Relaxed structures: RbNaCdTe2

The Na and Cd atoms of RbNaCdTe2 were arranged in different patterns on the sites that they share. All patterns used one cell of 20 atoms with 8 of these sites, and the atoms and the lattice relaxed.

RbNaCdTe2 (C2), relaxed in PBEsol (VASP):
{"group": "C2", "cell": {"a": 6.652, "b": 6.65, "c": 8.295, "beta": 113.6}, "sites": [["Cd", "2b", 0, 0.75, 0.5], ["Na", "2b", 0, 0.25, 0.5], ["Rb", "2a", 0, 0, 0], ["Te", "4c", 0.1338, 0.5, 0.2673]]}

RbNaCdTe2 (P2/c), relaxed in PBEsol (VASP):
{"group": "P2/c", "cell": {"a": 8.345, "b": 6.825, "c": 6.733, "beta": 113.69}, "sites": [["Cd", "2f", 0.5, 0.0001, 0.25], ["Na", "2f", 0.5, 0.5, 0.25], ["Rb", "2e", 0, 0.2309, 0.25], ["Te", "4g", 0.2709, 0.2254, 0.8859]]}

RbNaCdTe2 (P2/m), relaxed in PBEsol (VASP):
{"group": "P2/m", "cell": {"a": 6.793, "b": 6.738, "c": 8.312, "beta": 114.1}, "sites": [["Cd", "2k", 0, 0.25, 0.5], ["Na", "2l", 0.5, 0.25, 0.5], ["Rb", "1a", 0, 0, 0], ["Rb", "1e", 0.5, 0.5, 0], ["Te", "2m", 0.34, 0, 0.7323], ["Te", "2n", 0.1078, 0.5, 0.2677]]}
